Relaxed structures: TiMnGe

In TiMnGe, one Ti atom in 12 (11-fold site) was replaced by Sc or Hf. All runs used one cell of 36 atoms, in which the atoms and the lattice relaxed.

TiMnGe (Ima2), spin-polarized, relaxed in PBEsol:
{"group": "Ima2", "cell": {"a": 7.14, "b": 10.921, "c": 6.326}, "sites": [["Ge", "4b", 0.25, 0.539, 0.5932], ["Ge", "8c", 0.0064, 0.1667, 0.581], ["Mn", "4a", 0, 0, 0.8455], ["Mn", "8c", 0.042, 0.121, 0.2024], ["Ti", "4b", 0.25, 0.1955, 0.89], ["Ti", "4b", 0.25, 0.5015, 0], ["Ti", "4b", 0.25, 0.7295, 0.3463]]}

Sc substituting for Ti (11-fold site) in TiMnGe (Ima2), 1 in 12, spin-polarized, relaxed in PBEsol:
36
Lattice="3.5982 -5.4472 -3.1691 -3.5983 -5.4606 3.192 -7.1966 0.0132 -6.3612" pbc="T T T"
Mn -3.344 -4.146 -7.7
Mn -3.901 -6.734 -7.643
Ge -1.815 -5.838 -6.935
Ge -5.417 -5.01 -6.942
Ti -5.409 -7.575 -5.639
Mn -3.645 -5.461 -5.371
Mn 0.036 -5.474 -5.376
Mn -7.178 -5.444 -5.357
Ti -5.393 -2.928 -5.369
Mn -3.861 -9.614 -4.504
Ge -7.175 -7.256 -3.697
Ge -3.627 -7.254 -3.696
Ge 0.043 -7.269 -3.676
Ge -7.243 -3.612 -3.707
Ge -3.577 -3.635 -3.659
Ge -0.016 -3.642 -3.665
Ti -9.001 -5.446 -3.178
Ti -5.415 -5.424 -3.174
Ti 1.813 -5.439 -3.16
Ti -1.792 -5.463 -3.131
Sc -5.399 -8.777 -2.428
Ti -1.791 -2.141 -2.448
Ti -1.804 -8.405 -2.189
Ti -5.396 -2.48 -2.203
Mn -3.85 -6.759 -1.268
Mn 0.29 -6.762 -1.281
Mn -6.927 -6.749 -1.27
Mn -3.286 -4.14 -1.277
Mn -0.304 -4.134 -1.282
Ge -5.378 -5.044 -0.588
Ge 0.039 -9.083 -0.52
Ge -1.781 -5.856 -0.543
Ge -0.037 -1.822 -0.507
Ti -1.8 -3.316 0.707
Ti -1.801 -7.958 0.992
Mn -3.605 -5.473 0.996

Sc substituting for Ti (11-fold site) in TiMnGe (Ima2), 1 in 12, spin-polarized, relaxed in r2SCAN (doubtful):
36
Lattice="3.633 -5.7446 -3.318 -3.6327 -5.7476 3.3233 -7.2659 0.0034 -6.6415" pbc="T T T"
Mn -3.621 -7.204 -8.033
Mn -3.668 -4.283 -8.037
Ge -5.449 -5.774 -7.191
Ge -1.829 -5.729 -7.192
Ti -5.454 -8.129 -5.811
Ti -5.441 -3.375 -5.816
Mn 0.023 -5.753 -5.507
Mn -7.259 -5.728 -5.508
Mn -3.65 -5.737 -5.505
Mn -3.594 -10.044 -4.707
Mn -3.704 -1.457 -4.711
Ge -0.001 -7.663 -3.865
Ge -7.297 -7.633 -3.886
Ge -3.604 -7.638 -3.885
Ge -7.266 -3.826 -3.863
Ge -3.659 -3.835 -3.83
Ge 0.033 -3.837 -3.836
Ti -5.456 -5.752 -3.297
Ti 1.825 -5.756 -3.292
Ti -9.093 -5.73 -3.294
Ti -1.803 -5.738 -3.287
Sc -5.447 -9.092 -2.477
Ti -1.825 -9.134 -2.501
Ti -5.452 -2.365 -2.496
Ti -1.812 -2.397 -2.48
Mn -3.544 -7.197 -1.383
Mn -0.033 -7.199 -1.386
Mn -3.674 -4.297 -1.369
Mn 0.038 -4.285 -1.375
Ge -5.45 -5.825 -0.573
Ge -0.005 -9.576 -0.547
Ge -1.806 -5.691 -0.534
Ge 0.006 -1.912 -0.549
Ti -1.813 -8.107 0.825
Ti -1.816 -3.351 0.836
Mn -3.648 -5.748 1.131

Hf substituting for Ti (11-fold site) in TiMnGe (Ima2), 1 in 12, spin-polarized, relaxed in PBEsol:
36
Lattice="3.5933 -5.454 -3.1683 -3.5937 -5.4628 3.1828 -7.1869 0.0082 -6.351" pbc="T T T"
Mn -3.329 -4.141 -7.679
Mn -3.894 -6.754 -7.633
Ge -1.809 -5.859 -6.933
Ge -5.4 -5.018 -6.944
Ti -5.397 -7.588 -5.635
Mn -3.632 -5.458 -5.368
Mn 0.029 -5.475 -5.365
Mn -7.172 -5.444 -5.368
Ti -5.379 -2.941 -5.366
Mn -3.859 -9.61 -4.49
Mn -3.324 -1.305 -4.451
Ge -7.176 -7.25 -3.703
Ge 0.042 -7.277 -3.679
Ge -3.613 -7.249 -3.704
Ge -7.232 -3.624 -3.7
Ge -0.01 -3.651 -3.65
Ge -3.579 -3.648 -3.644
Ti 1.811 -5.45 -3.169
Ti -8.993 -5.449 -3.169
Ti -5.406 -5.444 -3.166
Ti -1.788 -5.465 -3.145
Ti -1.791 -2.147 -2.459
Hf -5.391 -8.776 -2.438
Ti -1.809 -8.409 -2.193
Ti -5.392 -2.494 -2.199
Mn -3.86 -6.777 -1.269
Mn 0.3 -6.772 -1.282
Mn -3.287 -4.144 -1.262
Mn -0.306 -4.138 -1.269
Ge -1.785 -5.877 -0.564
Ge -5.38 -5.051 -0.587
Ge 0.04 -9.09 -0.523
Ge -0.036 -1.823 -0.51
Ti -1.798 -3.319 0.701
Ti -1.796 -7.969 0.984
Mn -3.598 -5.47 0.986

Hf substituting for Ti (11-fold site) in TiMnGe (Ima2), 1 in 12, spin-polarized, relaxed in r2SCAN (doubtful):
36
Lattice="3.6343 -5.7455 -3.3164 -3.6338 -5.7441 3.3143 -7.2686 -0.0008 -6.6312" pbc="T T T"
Mn -3.646 -7.209 -8.024
Mn -3.652 -4.292 -8.022
Ge -5.453 -5.757 -7.175
Ge -1.826 -5.769 -7.2
Ti -5.453 -8.127 -5.804
Ti -5.453 -3.369 -5.805
Mn 0.008 -5.751 -5.505
Mn -7.266 -5.731 -5.502
Mn -3.641 -5.739 -5.504
Mn -3.618 -10.042 -4.702
Mn -3.663 -1.461 -4.703
Ge 0.002 -7.659 -3.865
Ge -7.3 -7.638 -3.881
Ge -3.603 -7.639 -3.88
Ge -7.27 -3.83 -3.858
Ge -3.662 -3.838 -3.832
Ge 0.036 -3.836 -3.838
Ti -5.458 -5.752 -3.294
Ti 1.826 -5.754 -3.286
Ti -9.096 -5.735 -3.298
Ti -1.805 -5.737 -3.287
Hf -5.449 -9.112 -2.491
Ti -1.813 -9.126 -2.501
Ti -5.452 -2.373 -2.493
Ti -1.814 -2.388 -2.485
Mn -3.581 -7.193 -1.383
Mn -0.015 -7.195 -1.386
Mn -3.654 -4.292 -1.37
Mn 0.018 -4.285 -1.376
Ge -5.451 -5.784 -0.563
Ge -0.003 -9.573 -0.55
Ge -1.81 -5.716 -0.54
Ge 0.002 -1.912 -0.55
Ti -1.815 -8.11 0.819
Ti -1.817 -3.36 0.828
Mn -3.644 -5.742 1.128
